TiNbPd4Al2 (P-6m2)

TiNbPd4Al2 was derived from HfPd2Al (P63/mmc) by replacing Hf by Nb, then making a 1 + 1 superlattice of Nb and Ti (0001) planes (on the ordered crystal's own axes).

The geometry is from r2SCAN (VASP, 450 eV cutoff) under symmetry constraints. Single-point runs followed with TPSS (VASP). Values from PBEsol (GPAW) and the machine-learned potential PET-OMAD-S follow a separate relaxation.

Computing times, on virtual CPUs of a shared AMD EPYC server
Method | k-points | One run
r2SCAN (VASP) | 10×10×5 | not given
r2SCAN (GPAW) | 10×10×5 | 3.9 min on 8 CPUs
PBEsol (GPAW) | 10×10×5 | 2 min on 4 CPUs
MS-PBEl (VASP) | 10×10×5 | not given
TPSS (VASP) | 10×10×5 | not given
PET-OMAD-S | n/a | under 1 s on 1 CPU
One run is the wall time to compute the 8-atom cell from scratch, at fixed geometry with those k-points, plus any analysis of its bands, orbitals and charges, which differs between methods.

The density of states is a broadened average over interpolated bands, and can be 20% or more from the value at the Fermi level itself.

The crystal is hexagonal, P-6m2 (No. 187), with a = 4.225 Å, c = 8.253 Å. Its sites are Al 2g (0, 0, 0.246); Pd 2h (1/3, 2/3, 0.336), 2i (2/3, 1/3, 0.164); Ti 1c (1/3, 2/3, 0); Nb 1f (2/3, 1/3, 1/2).

At 0 K, PET-OMAD-S finds no imaginary vibration in a supercell of 32 atoms.

Property | Method and value
Formation energy (eV/atom) | r2SCAN gives −0.612, PBEsol gives −0.598, PET-OMAD-S gives −0.614
Volume per atom (Å³) | r2SCAN gives 15.95, PBEsol gives 15.70, PET-OMAD-S gives 15.70
Bulk modulus (GPa) | PET-OMAD-S gives 165
Density of states within 0.4 eV of E_F (states/eV per atom) | r2SCAN gives 0.53, PBEsol gives 0.59, TPSS gives 0.63

It has no band gap in r2SCAN, and the states at the Fermi level are mainly Pd d, Nb d and Ti d.